Relaxed structures: SiO2

The amount of Re in SiO2 was varied, by putting it in place of one Si atom in cells of 36 and 12 atoms. In each cell the atoms and the lattice relaxed.

SiO2 (P6322), relaxed in WC (Quantum ESPRESSO):
{"group": "P6_322", "cell": {"a": 5.07, "c": 8.613}, "sites": [["O", "2c", "1/3", "2/3", 0.25], ["O", "6g", 0, 0.4134, 0], ["Si", "4f", "1/3", "2/3", 0.0628]]}

Re substituting for Si in SiO2 (P6322), 8.33% Re, spin-polarized, relaxed in r2SCAN (our DFT code):
{"group": "P3", "cell": {"a": 8.729, "c": 8.726}, "sites": [["O", "1a", 0, 0, 0.7584], ["O", "1b", "1/3", "2/3", 0.7486], ["O", "1c", "2/3", "1/3", 0.7131], ["O", "3d", 0.0449, 0.7104, 0.253], ["O", "3d", 0.0535, 0.8587, 0.5151], ["O", "3d", 0.1376, 0.6091, 0.5038], ["O", "3d", 0.1958, 0.1398, 0.0026], ["O", "3d", 0.2075, 0.7398, 0.9932], ["O", "3d", 0.4724, 0.2797, 0.4655], ["O", "3d", 0.5246, 0.4082, 0.0328], ["Re", "1c", "2/3", "1/3", 0.9272], ["Si", "1a", 0, 0, 0.575], ["Si", "1a", 0, 0, 0.9417], ["Si", "1b", "1/3", "2/3", 0.5653], ["Si", "1b", "1/3", "2/3", 0.9323], ["Si", "1c", "2/3", "1/3", 0.5271], ["Si", "3d", 0.0103, 0.6761, 0.4335], ["Si", "3d", 0.0183, 0.6817, 0.0709]]}

Re substituting for Si in SiO2 (P6322), 8.33% Re, spin-polarized, relaxed in PBEsol (our DFT code):
{"group": "P3", "cell": {"a": 8.768, "c": 8.756}, "sites": [["O", "1a", 0, 0, 0.7141], ["O", "1b", "1/3", "2/3", 0.758], ["O", "1c", "2/3", "1/3", 0.7489], ["O", "3d", 0.0539, 0.8595, 0.4667], ["O", "3d", 0.1384, 0.6128, 0.5146], ["O", "3d", 0.1937, 0.723, 0.0023], ["O", "3d", 0.2149, 0.1407, 0.0324], ["O", "3d", 0.3768, 0.3757, 0.2529], ["O", "3d", 0.4709, 0.2758, 0.5039], ["O", "3d", 0.5394, 0.4049, 0.9934], ["Re", "1a", 0, 0, 0.9261], ["Si", "1a", 0, 0, 0.5277], ["Si", "1b", "1/3", "2/3", 0.5745], ["Si", "1b", "1/3", "2/3", 0.9416], ["Si", "1c", "2/3", "1/3", 0.5654], ["Si", "1c", "2/3", "1/3", 0.9328], ["Si", "3d", 0.3434, 0.3425, 0.4337], ["Si", "3d", 0.35, 0.3471, 0.0706]]}

Re substituting for Si in SiO2 (P6322), 25% Re, spin-polarized, relaxed in r2SCAN (our DFT code):
12
Lattice="5.0881 0 0 -2.5441 4.4065 0 0 0 9.1818" pbc="T T T"
Re 0 2.938 0.674
O 0 2.938 2.545
Si 0 2.938 4.16
O 2.934 0.002 4.684
O 1.079 1.864 4.684
O 3.619 2.54 4.684
Si 2.544 1.469 5.229
O 2.544 1.469 6.827
Si 2.544 1.469 8.433
O 1.884 0.086 8.981
O 4.071 1.588 8.981
O 1.677 2.732 8.981

Re substituting for Si in SiO2 (P6322), 25% Re, spin-polarized, relaxed in PBEsol (our DFT code):
12
Lattice="5.1055 0 0 -2.5527 4.4215 0 0 0 9.2156" pbc="T T T"
Re 0 2.948 0.691
O 0 2.948 2.553
Si 0 2.948 4.177
O 2.95 0.003 4.698
O 1.081 1.865 4.698
O 3.628 2.553 4.698
Si 2.553 1.474 5.249
O 2.553 1.474 6.852
Si 2.553 1.474 8.467
O 1.91 0.071 9.011
O 4.088 1.619 9.011
O 1.66 2.731 9.011

Re substituting for Si in SiO2 (P6322), 25% Re, spin-polarized, relaxed in WC (Quantum ESPRESSO):
12
Lattice="5.1163 0 0 -2.5581 4.4308 0 0 0 9.2367" pbc="T T T"
Re 0 2.954 0.692
O 0 2.954 2.56
Si 0 2.954 4.188
O 2.957 0.003 4.71
O 1.082 1.868 4.71
O 3.635 2.559 4.71
Si 2.558 1.477 5.261
O 2.558 1.477 6.868
Si 2.558 1.477 8.486
O 1.91 0.074 9.03
O 4.098 1.617 9.03
O 1.667 2.74 9.03
